Relaxed structures: MgCdSTe

In MgCdSTe, every Mg atom was replaced by Hg or Pb. Each began in the structure of MgCdSTe, and the atoms and the lattice relaxed within its symmetry.

MgCdSTe (R3m), relaxed in PBEsol (our DFT code):
{"group": "R3m", "cell": {"a": 4.299, "c": 21.182}, "sites": [["Cd", "3a", 0, 0, 0.0101], ["Mg", "3a", 0, 0, 0.4893], ["S", "3a", 0, 0, 0.1292], ["Te", "3a", 0, 0, 0.6214]]}

MgCdSTe (R3m), relaxed in BEEF-vdW (VASP):
{"group": "R3m", "cell": {"a": 4.363, "c": 21.753}, "sites": [["Cd", "3a", 0, 0, 0.0103], ["Mg", "3a", 0, 0, 0.4899], ["S", "3a", 0, 0, 0.1296], ["Te", "3a", 0, 0, 0.6203]]}

MgCdSTe (R3m), relaxed in HISS (our DFT code):
{"group": "R3m", "cell": {"a": 4.306, "c": 21.342}, "sites": [["Cd", "3a", 0, 0, 0.0099], ["Mg", "3a", 0, 0, 0.4901], ["S", "3a", 0, 0, 0.1287], ["Te", "3a", 0, 0, 0.6213]]}

MgCdSTe (R3m), relaxed in HSE06 (our DFT code):
{"group": "R3m", "cell": {"a": 4.318, "c": 21.442}, "sites": [["Cd", "3a", 0, 0, 0.99], ["Mg", "3a", 0, 0, 0.5099], ["S", "3a", 0, 0, 0.8711], ["Te", "3a", 0, 0, 0.379]]}

MgCdSTe (R3m), relaxed in LDA (CP2K):
{"group": "R3m", "cell": {"a": 4.295, "c": 21.064}, "sites": [["Cd", "3a", 0, 0, 0.0097], ["Mg", "3a", 0, 0, 0.4895], ["S", "3a", 0, 0, 0.1289], ["Te", "3a", 0, 0, 0.6218]]}

HgCdSTe (R3m), relaxed in HSE06 (our DFT code):
{"group": "R3m", "cell": {"a": 4.415, "c": 21.627}, "sites": [["Cd", "3a", 0, 0, 0.0082], ["Hg", "3a", 0, 0, 0.4935], ["S", "3a", 0, 0, 0.1251], ["Te", "3a", 0, 0, 0.6232]]}

PbCdSTe (R3m), relaxed in PBEsol (our DFT code):
{"group": "R3m", "cell": {"a": 4.807, "c": 18.776}, "sites": [["Cd", "3a", 0, 0, 0.0059], ["Pb", "3a", 0, 0, 0.4702], ["S", "3a", 0, 0, 0.1416], ["Te", "3a", 0, 0, 0.6323]]}

PbCdSTe (R3m), relaxed in BEEF-vdW (VASP):
{"group": "R3m", "cell": {"a": 4.911, "c": 20.656}, "sites": [["Cd", "3a", 0, 0, 0.9936], ["Pb", "3a", 0, 0, 0.52], ["S", "3a", 0, 0, 0.8679], ["Te", "3a", 0, 0, 0.3684]]}

PbCdSTe (R3m), relaxed in HISS (our DFT code):
{"group": "R3m", "cell": {"a": 4.832, "c": 19.42}, "sites": [["Cd", "3a", 0, 0, 0.006], ["Pb", "3a", 0, 0, 0.4754], ["S", "3a", 0, 0, 0.1368], ["Te", "3a", 0, 0, 0.6318]]}

PbCdSTe (R3m), relaxed in HSE06 (our DFT code):
{"group": "R3m", "cell": {"a": 4.851, "c": 19.733}, "sites": [["Cd", "3a", 0, 0, 0.0062], ["Pb", "3a", 0, 0, 0.4765], ["S", "3a", 0, 0, 0.1355], ["Te", "3a", 0, 0, 0.6318]]}

PbCdSTe (R3m), relaxed in LDA (CP2K):
{"group": "R3m", "cell": {"a": 4.752, "c": 18.573}, "sites": [["Cd", "3a", 0, 0, 0.0056], ["Pb", "3a", 0, 0, 0.4707], ["S", "3a", 0, 0, 0.1426], ["Te", "3a", 0, 0, 0.6311]]}
